Relaxed structures: AgCuIn4

In AgCuIn4, one Cu atom in 4 was replaced by Li or Ni. All runs used one cell of 24 atoms, in which the atoms and the lattice relaxed.

Li substituting for Cu in AgCuIn4 (I422), 1 in 4, relaxed in PBEsol:
{"group": "I422", "cell": {"a": 9.565, "c": 10.852}, "sites": [["Ag", "4c", 0, 0.5, 0], ["Ag", "4e", 0, 0, 0.2488], ["Cu", "2b", 0, 0, 0.5], ["Cu", "4d", 0, 0.5, 0.25], ["In", "16k", 0.0919, 0.2498, 0.6242], ["In", "16k", 0.0921, 0.2537, 0.1289], ["Li", "2a", 0, 0, 0]]}

Li substituting for Cu in AgCuIn4 (I422), 1 in 4, relaxed in r2SCAN:
{"group": "I422", "cell": {"a": 9.645, "c": 10.956}, "sites": [["Ag", "4c", 0, 0.5, 0], ["Ag", "4e", 0, 0, 0.248], ["Cu", "2b", 0, 0, 0.5], ["Cu", "4d", 0, 0.5, 0.25], ["In", "16k", 0.0913, 0.2496, 0.6242], ["In", "16k", 0.0924, 0.2546, 0.1295], ["Li", "2a", 0, 0, 0]]}

Ni substituting for Cu in AgCuIn4 (I422), 1 in 4, relaxed in PBEsol:
{"group": "I422", "cell": {"a": 9.491, "c": 10.815}, "sites": [["Ag", "4c", 0, 0.5, 0], ["Ag", "4e", 0, 0, 0.2537], ["Cu", "2b", 0, 0, 0.5], ["Cu", "4d", 0, 0.5, 0.25], ["In", "16k", 0.0899, 0.2449, 0.1225], ["In", "16k", 0.0933, 0.2511, 0.6254], ["Ni", "2a", 0, 0, 0]]}

Ni substituting for Cu in AgCuIn4 (I422), 1 in 4, relaxed in r2SCAN:
{"group": "I422", "cell": {"a": 9.563, "c": 10.913}, "sites": [["Ag", "4c", 0, 0.5, 0], ["Ag", "4e", 0, 0, 0.2543], ["Cu", "2b", 0, 0, 0.5], ["Cu", "4d", 0, 0.5, 0.25], ["In", "16k", 0.0896, 0.2442, 0.122], ["In", "16k", 0.093, 0.2514, 0.6257], ["Ni", "2a", 0, 0, 0]]}
